Relaxed structures: ScSbSeTe2

In a sheet of ScSbSeTe2, a fraction x of the Sb atoms was replaced by As. Every composition used one cell of 15 atoms with 3 of these sites, and the atoms and the in-plane lattice relaxed.

A sheet of Sc3Sb2AsSe3Te6, relaxed in PBE (GPAW):
15
Lattice="6.1438 3.5471 0 -6.1438 3.5471 0 0 0 19.8101" pbc="T T F"
Te 0 2.254 6.514
Te -4.192 2.42 6.514
Te 4.192 2.42 6.514
As 0 0 8.043
Sb -2.048 3.547 8.285
Sb 2.048 3.547 8.285
Se -2.047 1.182 10.112
Se 2.047 1.182 10.112
Se 0 4.731 10.112
Sc -4.084 2.358 11.765
Sc 0 2.379 11.765
Sc 4.084 2.358 11.765
Te 0 0 13.33
Te -2.048 3.547 13.355
Te 2.048 3.547 13.355

A sheet of Sc3SbAs2Se3Te6, relaxed in PBE (GPAW):
15
Lattice="6.0862 3.5139 0 -6.0862 3.5139 0 0 0 19.7392" pbc="T T F"
Te 0.142 2.261 6.554
Te 4.058 2.506 6.554
Te 1.887 5.775 6.554
As 0 0 8.117
As 2.029 3.514 8.117
Sb -2.029 3.514 8.309
Se -2.029 1.172 10.032
Se -4.057 4.685 10.032
Se -0.001 4.685 10.032
Sc -4.046 2.349 11.693
Sc -0.011 2.349 11.693
Sc -2.029 5.843 11.693
Te 0 0 13.292
Te -2.029 3.514 13.314
Te 2.029 3.514 13.292

A sheet of ScAsSeTe2, relaxed in PBE (GPAW):
15
Lattice="6.0126 3.4714 0 -6.0126 3.4714 0 0 0 19.6683" pbc="T T F"
Te -4.008 2.314 6.599
Te 0 2.314 6.599
Te 4.008 2.314 6.599
As 0 0 8.166
As -2.004 3.471 8.166
As 2.004 3.471 8.166
Se -2.004 1.157 9.945
Se 2.004 1.157 9.945
Se 0 4.629 9.945
Sc -4.008 2.314 11.615
Sc 0 2.314 11.615
Sc 4.008 2.314 11.615
Te 0 0 13.253
Te -2.004 3.471 13.253
Te 2.004 3.471 13.253
